Relaxed structures: V2WMo2

Films of V2WMo2 with (10-11) faces were cut to different thicknesses. Each has the bulk's composition, and bare surfaces. Indices refer to the conventional cell of the ordered crystal (R-3m). The in-plane lattice was held at the bulk's, and all atoms relaxed.

The (10-11) surface of V2WMo2 (R-3m), 3.6 Å film, relaxed in r2SCAN:
5
Lattice="5.1312 0.0059 0 -1.8479 3.9374 0 0 0 15.8737" pbc="T T F"
V 1.781 3.238 6.695
Mo 0.79 0.371 7.32
W 3.281 1.54 7.937
Mo 0.64 2.703 8.554
V 2.932 3.778 9.178

The (10-11) surface of V2WMo2 (R-3m), 3.6 Å film, relaxed in PBEsol:
5
Lattice="5.0919 0 0 -1.8383 3.9168 0 0 0 15.8737" pbc="T T F"
V 1.763 3.217 6.721
Mo 0.821 0.385 7.305
W 3.254 1.527 7.937
Mo 0.595 2.669 8.569
V 2.906 3.753 9.153

The (10-11) surface of V2WMo2 (R-3m), 3.6 Å film, relaxed in r2SCAN+rVV10:
5
Lattice="5.1177 0.005 0 -1.8437 3.9284 0 0 0 15.8737" pbc="T T F"
V 1.773 3.229 6.696
Mo 0.791 0.371 7.313
W 3.272 1.535 7.937
Mo 0.635 2.695 8.561
V 2.926 3.77 9.177

The (10-11) surface of V2WMo2 (R-3m), 7.2 Å film, relaxed in r2SCAN:
10
Lattice="5.1312 0.0059 0 -1.8479 3.9374 0 0 0 19.4805" pbc="T T F"
V 1.912 3.3 6.67
Mo 0.852 0.4 7.285
W 3.264 1.532 7.925
Mo 0.506 2.64 8.617
V 2.822 3.727 9.376
V 1.888 0.886 10.104
Mo 4.204 1.973 10.864
W 1.446 3.081 11.555
Mo 0.575 0.27 12.195
V 2.798 1.313 12.811

The (10-11) surface of V2WMo2 (R-3m), 7.2 Å film, relaxed in PBEsol:
10
Lattice="5.0919 0 0 -1.8383 3.9168 0 0 0 19.4805" pbc="T T F"
V 1.92 3.291 6.689
Mo 0.868 0.407 7.29
W 3.249 1.525 7.939
Mo 0.504 2.626 8.627
V 2.797 3.702 9.381
V 1.872 0.879 10.1
Mo 4.165 1.955 10.854
W 1.42 3.056 11.542
Mo 0.548 0.257 12.191
V 2.749 1.29 12.791

The (10-11) surface of V2WMo2 (R-3m), 7.2 Å film, relaxed in r2SCAN+rVV10:
10
Lattice="5.1177 0.005 0 -1.8437 3.9284 0 0 0 19.4805" pbc="T T F"
V 1.908 3.292 6.669
Mo 0.855 0.401 7.284
W 3.258 1.529 7.928
Mo 0.506 2.634 8.621
V 2.815 3.718 9.377
V 1.882 0.883 10.104
Mo 4.191 1.967 10.86
W 1.439 3.072 11.553
Mo 0.568 0.267 12.196
V 2.789 1.309 12.811

The (10-11) surface of V2WMo2 (R-3m), 10.8 Å film, relaxed in r2SCAN:
15
Lattice="5.1312 0.0059 0 -1.8479 3.9374 0 0 0 23.0874" pbc="T T F"
V 1.965 3.325 6.647
Mo 0.842 0.395 7.282
W 3.278 1.538 7.915
Mo 0.514 2.643 8.613
V 2.822 3.727 9.377
V 1.903 0.893 10.103
Mo -0.919 1.971 10.826
W 1.43 3.073 11.544
Mo 0.495 0.232 12.261
V 2.805 1.316 12.984
V 0.038 2.42 13.711
Mo 2.346 3.503 14.475
W 1.43 0.671 15.173
Mo 3.866 1.814 15.806
V 0.895 2.822 16.44

The (10-11) surface of V2WMo2 (R-3m), 10.8 Å film, relaxed in PBEsol:
15
Lattice="5.0919 0 0 -1.8383 3.9168 0 0 0 23.0874" pbc="T T F"
V 1.955 3.307 6.677
Mo 0.845 0.397 7.3
W 3.259 1.529 7.938
Mo 0.514 2.631 8.633
V 2.799 3.703 9.392
V 1.885 0.885 10.11
Mo -0.913 1.961 10.829
W 1.415 3.054 11.544
Mo 0.49 0.23 12.258
V 2.783 1.306 12.977
V 0.032 2.405 13.696
Mo 2.317 3.477 14.454
W 1.41 0.662 15.149
Mo 3.824 1.795 15.787
V 0.876 2.801 16.411

The (10-11) surface of V2WMo2 (R-3m), 10.8 Å film, relaxed in r2SCAN+rVV10:
15
Lattice="5.1177 0.005 0 -1.8437 3.9284 0 0 0 23.0874" pbc="T T F"
V 1.958 3.316 6.651
Mo 0.845 0.397 7.285
W 3.271 1.535 7.921
Mo 0.513 2.638 8.62
V 2.814 3.718 9.381
V 1.896 0.89 10.106
Mo -0.918 1.966 10.827
W 1.426 3.066 11.544
Mo 0.495 0.232 12.261
V 2.798 1.313 12.981
V 0.037 2.414 13.707
Mo 2.338 3.494 14.467
W 1.424 0.668 15.167
Mo 3.85 1.807 15.802
V 0.893 2.816 16.437
